Relaxed structures: CaPdCuZn

Films of CaPdCuZn with (11-20) faces were cut to different thicknesses. Each has the bulk's composition, and bare surfaces. The in-plane lattice was held at the bulk's, and all atoms relaxed.

CaPdCuZn (R3m), relaxed in PBEsol:
{"group": "R3m", "cell": {"a": 4.27, "c": 14.431}, "sites": [["Ca", "3a", 0, 0, 0.9998], ["Cu", "3a", 0, 0, 0.1958], ["Pd", "3a", 0, 0, 0.8], ["Zn", "3a", 0, 0, 0.5022]]}

CaPdCuZn (R3m), relaxed in r2SCAN+D3(BJ):
{"group": "R3m", "cell": {"a": 4.266, "c": 14.374}, "sites": [["Ca", "3a", 0, 0, 0.0004], ["Cu", "3a", 0, 0, 0.8034], ["Pd", "3a", 0, 0, 0.201], ["Zn", "3a", 0, 0, 0.4973]]}

The (11-20) surface of CaPdCuZn (R3m), 4.3 Å film, relaxed in r2SCAN:
8
Lattice="6.9559 -0.0157 0 -1.643 5.22 0 0 0 15.1324" pbc="T T F"
Zn -0.804 2.617 6.436
Cu 4.654 0.525 6.534
Ca 2.629 2.599 6.628
Pd 0.647 4.699 6.607
Pd 4.946 2.082 8.525
Ca 5.285 5.201 8.504
Cu 0.354 3.142 8.598
Zn 3.496 -0.001 8.696

The (11-20) surface of CaPdCuZn (R3m), 4.3 Å film, relaxed in PBEsol:
8
Lattice="6.888 0.0137 0 -1.6051 5.1613 0 0 0 15.1324" pbc="T T F"
Zn -0.778 2.581 6.43
Cu 4.619 0.527 6.539
Ca 2.613 2.586 6.636
Pd 0.645 4.673 6.615
Pd 4.892 2.099 8.518
Ca 5.255 5.173 8.497
Cu 0.373 3.101 8.593
Zn 3.469 0.007 8.703

The (11-20) surface of CaPdCuZn (R3m), 4.3 Å film, relaxed in r2SCAN+D3(BJ):
8
Lattice="6.8714 0.0242 0 -1.5933 5.146 0 0 0 15.1324" pbc="T T F"
Zn -0.776 2.567 6.441
Cu 4.624 0.527 6.54
Ca 2.615 2.587 6.571
Pd 0.637 4.67 6.6
Pd 4.869 2.109 8.532
Ca 6.847 0.026 8.562
Cu 0.391 3.088 8.592
Zn 1.863 5.152 8.692

The (11-20) surface of CaPdCuZn (R3m), 6.4 Å film, relaxed in r2SCAN:
12
Lattice="6.9559 -0.0157 0 -1.643 5.22 0 0 0 17.2649" pbc="T T F"
Zn 6.127 2.584 6.498
Pd 0.679 4.637 6.526
Cu 4.654 0.574 6.551
Ca 2.626 2.584 6.551
Ca 0.038 0.035 8.632
Pd 4.844 2.151 8.632
Cu 0.391 3.144 8.632
Zn 1.843 5.2 8.632
Cu 4.654 0.574 10.713
Ca 2.626 2.584 10.714
Pd 0.679 4.637 10.739
Zn 6.127 2.584 10.767

The (11-20) surface of CaPdCuZn (R3m), 6.4 Å film, relaxed in PBEsol:
12
Lattice="6.888 0.0137 0 -1.6051 5.1613 0 0 0 17.2649" pbc="T T F"
Zn 6.077 2.588 6.498
Pd 0.677 4.612 6.535
Cu 4.628 0.568 6.56
Ca 2.607 2.564 6.565
Ca 0.039 0.042 8.632
Pd 4.797 2.16 8.632
Cu 0.402 3.113 8.632
Zn 1.859 5.145 8.632
Cu 4.628 0.568 10.705
Ca 2.607 2.564 10.7
Pd 0.677 4.612 10.73
Zn 6.077 2.588 10.767

The (11-20) surface of CaPdCuZn (R3m), 6.4 Å film, relaxed in r2SCAN+D3(BJ):
12
Lattice="6.8714 0.0242 0 -1.5933 5.146 0 0 0 17.2649" pbc="T T F"
Ca 2.609 2.566 6.518
Zn 6.066 2.583 6.498
Pd 0.671 4.61 6.528
Cu 4.626 0.568 6.556
Ca 0.04 0.047 8.632
Pd 4.773 2.175 8.632
Cu 0.415 3.098 8.632
Zn 1.866 5.129 8.632
Cu 4.626 0.568 10.709
Ca 2.609 2.566 10.747
Pd 0.671 4.61 10.737
Zn 6.066 2.583 10.767

The (11-20) surface of CaPdCuZn (R3m), 8.5 Å film, relaxed in r2SCAN:
16
Lattice="6.9559 -0.0157 0 -1.643 5.22 0 0 0 19.3973" pbc="T T F"
Cu 4.64 0.565 6.545
Zn -0.814 2.594 6.496
Pd 0.689 4.634 6.545
Ca 2.624 2.58 6.575
Ca 0.012 0.024 8.598
Pd 4.871 2.118 8.61
Cu 0.376 3.168 8.644
Zn 1.853 5.196 8.661
Zn -0.803 2.594 10.736
Cu 4.675 0.55 10.754
Ca 2.668 2.626 10.799
Pd 0.571 4.736 10.788
Ca 5.281 5.182 12.823
Pd 4.988 2.016 12.852
Cu 0.34 3.183 12.852
Zn 1.842 5.196 12.901

The (11-20) surface of CaPdCuZn (R3m), 8.5 Å film, relaxed in PBEsol:
16
Lattice="6.888 0.0137 0 -1.6051 5.1613 0 0 0 19.3973" pbc="T T F"
Zn -0.795 2.565 6.499
Cu 4.612 0.561 6.561
Ca 2.607 2.563 6.594
Pd 0.685 4.608 6.56
Ca 0.012 0.028 8.599
Pd 4.822 2.129 8.612
Cu 0.391 3.133 8.647
Zn 1.864 5.145 8.668
Zn -0.777 2.557 10.73
Cu 4.638 0.559 10.75
Ca 2.653 2.615 10.798
Pd 0.575 4.703 10.785
Pd 4.932 2.034 12.837
Cu 0.365 3.135 12.837
Ca 5.248 5.15 12.803
Zn 1.847 5.152 12.898

The (11-20) surface of CaPdCuZn (R3m), 8.5 Å film, relaxed in r2SCAN+D3(BJ):
16
Lattice="6.8714 0.0242 0 -1.5933 5.146 0 0 0 19.3973" pbc="T T F"
Zn -0.79 2.552 6.495
Ca 2.608 2.566 6.538
Cu 4.609 0.562 6.551
Pd 0.678 4.606 6.551
Ca 0.013 0.03 8.605
Pd 4.805 2.14 8.613
Cu 0.402 3.117 8.644
Zn 1.872 5.129 8.661
Zn -0.767 2.544 10.736
Cu 4.634 0.556 10.753
Ca 2.652 2.615 10.792
Pd 0.573 4.701 10.784
Pd 4.91 2.045 12.847
Cu 0.376 3.123 12.846
Zn 1.849 5.137 12.902
Ca 5.247 5.151 12.859
